Trigonal Ge2Si3C3Sn2 from first principles

The starting structure is that of SiC (P3m1), with 2/5 of the C replaced by Ge and 2/5 of the Si replaced by Sn in one ordered arrangement.

How was it computed?
Structure relaxed by rVV10 in a DFT program.

Computing times, on virtual CPUs of a shared Intel Xeon (Granite Rapids) server
Method | k-points | One run
rVV10 | 10×10×2 | 73 s on 1 CPU
r2SCAN | 10×10×2 | 56 s on 1 CPU
One run is the wall time to compute the 10-atom cell from scratch, at fixed geometry with those k-points, plus any analysis of its bands, orbitals and charges, which differs between methods.

A machine-learned potential finds that this structure, once disturbed, distorts and gains at least 46 meV per atom. The density of states is a broadened average over interpolated bands, and can be 20% or more from the value at the Fermi level itself. The formation energy's elemental references include diamond-cubic C. The geometry comes from the rVV10 functional, which tends to make lattice constants too large, by up to about 3%.

Where are the atoms?
{"space_group": "P3m1 (No. 156)", "abc_angstrom": [3.317, 3.317, 18.099], "angles": [90, 90, 120], "sites": [["C", "1b", 0.3333, 0.6667, 0.8975], ["C", "1b", 0.3333, 0.6667, 0.6237], ["C", "1c", 0.6667, 0.3333, 0.7611], ["Si", "1b", 0.3333, 0.6667, 0.7926], ["Si", "1a", 0, 0, 0.1738], ["Si", "1c", 0.6667, 0.3333, 0.6535], ["Ge", "1a", 0, 0, 0.3105], ["Ge", "1c", 0.6667, 0.3333, 0.0956], ["Sn", "1b", 0.3333, 0.6667, 0.4956], ["Sn", "1c", 0.6667, 0.3333, 0.946]]}

What does the calculation predict?
Property | rVV10
Formation energy (eV/atom) | 0.339
Volume per atom (Å³) | 17.25
Density of states at E_F (states/eV per atom) | 0.15

It has no band gap in rVV10, and the states at the Fermi level are mainly Sn p and Ge p.

What is known of its stability?
In rVV10 it is unstable against its elements.